Relaxed structures: Au2Cu3Al2

The outermost plane of Al on both faces of a (001) film of Au2Cu3Al2 was replaced by Si, Ga or In. The film has 14 atoms in its cell. They relaxed, at the in-plane lattice that an earlier step gave it.

A (001) film of Au2Cu3Al2, about 13 Å thick (on the ordered crystal's own axes), relaxed in PBEsol:
14
Lattice="3.5075 0 0 -1.7538 4.4316 0 0 0 24.252" pbc="T T F"
Al 0 1.613 6.601
Au 0 4.212 7.133
Cu 1.754 2.42 8.176
Cu 0 0.64 9.037
Cu 0 3.366 9.735
Au 1.754 1.615 10.791
Al 1.754 4.125 11.469
Al 0 2.211 12.783
Au 1.754 0.29 13.461
Cu 1.754 2.97 14.516
Cu 0 1.265 15.215
Cu 0 3.916 16.076
Au 1.754 2.125 17.119
Al 0 0.292 17.651

A (001) film of Au2Cu3Al2, about 13 Å thick (on the ordered crystal's own axes), with Si for the outermost Al, relaxed in PBEsol:
14
Lattice="3.5075 0 0 -1.7538 4.4316 0 0 0 24.0519" pbc="T T F"
Si 0 1.657 6.58
Au 0 4.24 6.992
Cu 1.754 2.43 8.06
Cu 0 0.679 8.896
Cu 0 3.383 9.617
Au 1.754 1.629 10.706
Al 1.754 4.139 11.34
Al 0 2.197 12.712
Au 1.754 0.276 13.346
Cu 1.754 2.953 14.435
Cu 0 1.226 15.156
Cu 0 3.906 15.992
Au 1.754 2.097 17.06
Si 0 0.248 17.472

A (001) film of Au2Cu3Al2, about 13 Å thick (on the ordered crystal's own axes), with Ga for the outermost Al, relaxed in PBEsol:
14
Lattice="3.5075 0 0 -1.7538 4.4316 0 0 0 24.0519" pbc="T T F"
Ga 0 1.665 6.461
Au 0 4.238 7.074
Cu 1.754 2.436 8.08
Cu 0 0.632 8.945
Cu 0 3.364 9.654
Au 1.754 1.615 10.687
Al 1.754 4.126 11.376
Al 0 2.211 12.676
Au 1.754 0.29 13.365
Cu 1.754 2.972 14.398
Cu 0 1.273 15.107
Cu 0 3.901 15.972
Au 1.754 2.099 16.977
Ga 0 0.24 17.591

A (001) film of Au2Cu3Al2, about 13 Å thick (on the ordered crystal's own axes), with In for the outermost Al, relaxed in PBEsol:
14
Lattice="3.5075 0 0 -1.7538 4.4316 0 0 0 24.0519" pbc="T T F"
In 0 1.632 6.003
Au 0 4.18 7.112
Cu 1.754 2.382 8.102
Cu 0 0.647 8.912
Cu 0 3.363 9.648
Au 1.754 1.609 10.7
Al 1.754 4.125 11.363
Al 0 2.211 12.689
Au 1.754 0.296 13.352
Cu 1.754 2.974 14.404
Cu 0 1.258 15.14
Cu 0 3.954 15.95
Au 1.754 2.156 16.94
In 0 0.273 18.049
